Zr4PdAu (P4/mmm)

Zr4PdAu was modelled from Zr4PdCu (P4/mmm) by replacing Cu by Au.

How was it computed?
The DFT code relaxed the cell in r2SCAN, with the DFT code's soft PAW datasets, plane waves to 500 eV, Gaussian smearing of 0.1 eV. A copy was also relaxed with the hybrid HSE06.

Computing times, on virtual CPUs of a shared AMD EPYC server
Method | k-points | One run
r2SCAN | 12×12×4 | 58 s on 1 CPU
r2SCAN+D3(BJ) | 12×12×4 | 40 s on 1 CPU
HSE06 | 10×10×3 | 48 s on 4 CPUs
HISS | 10×10×3 | 47 s on 4 CPUs
One run is the wall time to compute the 6-atom cell from scratch, at fixed geometry with those k-points, plus any analysis of its bands, orbitals and charges, which differs between methods.

The plasma energy is the unscreened one, from the bands' slopes on the Fermi surface, which was sampled on a fine grid of its own, and not on the k-mesh. It is not the plasmon's energy, which is shifted by transitions between bands. Among metals that have been measured, Drude fits to optical data mostly come within 10% of such values for simple and noble metals. They are up to about 40% lower for transition metals and their compounds, and lower still for strongly correlated ones. The mean over directions is a root mean square. Spin-orbit coupling can matter with Au: in tests on metals with 5d elements, it lowered the plasma energy by 5% typically and 17% at most. The product ρλ of resistivity and mean free path follows from the Fermi surface alone, which was sampled on a fine grid of its own, and not on the k-mesh. It assumes one mean free path λ for all electrons, and gives neither ρ nor λ by itself. The smaller it is, the less resistivity a thin film's or wire's surfaces add. As a guide to real films it is rough: among metals that have been measured, fits to resistivity against thickness match it for some, and are larger for most, at times tenfold. The mean over directions is a harmonic one, and can be far from the value in any one direction: here the values in the basal plane and along c differ by a factor of up to 2.2. Spin-orbit coupling can matter with Au: in tests on W and Pt, it raised ρλ by 10 to 25%. HSE06 tends to make a metal's bands too wide and its moments too large, so a GGA is often nearer to measurement.

Where are the atoms?
{"space_group": "P4/mmm (No. 123)", "abc_angstrom": [3.317, 3.317, 11.224], "angles": [90, 90, 90], "sites": [["Au", "1d", 0.5, 0.5, 0.5], ["Zr", "2g", 0, 0, 0.3356], ["Zr", "2h", 0.5, 0.5, 0.1517], ["Pd", "1a", 0, 0, 0]]}

What is known of its stability?
At 0 K, PBEsol in a DFT program finds an imaginary vibration in a supercell of 192 atoms, which may only come from too few k-points.

What does the calculation predict?
Formation energy (eV/atom): r2SCAN gives −0.485, HSE06 gives −0.506
Volume per atom (Å³): r2SCAN gives 20.58, HSE06 gives 20.53
Drude plasma energy (mean over directions), in eV: r2SCAN gives 3.75
Resistivity times mean free path, ρλ (mean over directions), in 10⁻¹⁶ Ω m²: r2SCAN gives 17.9

It has no band gap in r2SCAN. It has none in HSE06 or HISS either. The force field EAM has no result, as it relaxes the crystal to another structure.